Relaxed structures: LaSb

In LaSb, every Sb atom was replaced by As or Se. Each began in the structure of LaSb, and the atoms and the lattice relaxed within its symmetry.

LaSe (Fm-3m), held on the lattice of LaSb, relaxed in PBEsol (our DFT code):
{"group": "Fm-3m", "cell": {"a": 6.453}, "sites": [["La", "4a", 0, 0, 0], ["Se", "4b", 0, 0, 0.5]]}

LaSe (Fm-3m), held on the lattice of LaSb, relaxed in r2SCAN (our DFT code):
{"group": "Fm-3m", "cell": {"a": 6.563}, "sites": [["La", "4a", 0, 0, 0], ["Se", "4b", 0, 0, 0.5]]}

LaSe (Fm-3m), held on the lattice of LaSb, relaxed in LDA (CP2K):
{"group": "Fm-3m", "cell": {"a": 6.413}, "sites": [["La", "4a", 0, 0, 0], ["Se", "4b", 0, 0, 0.5]]}
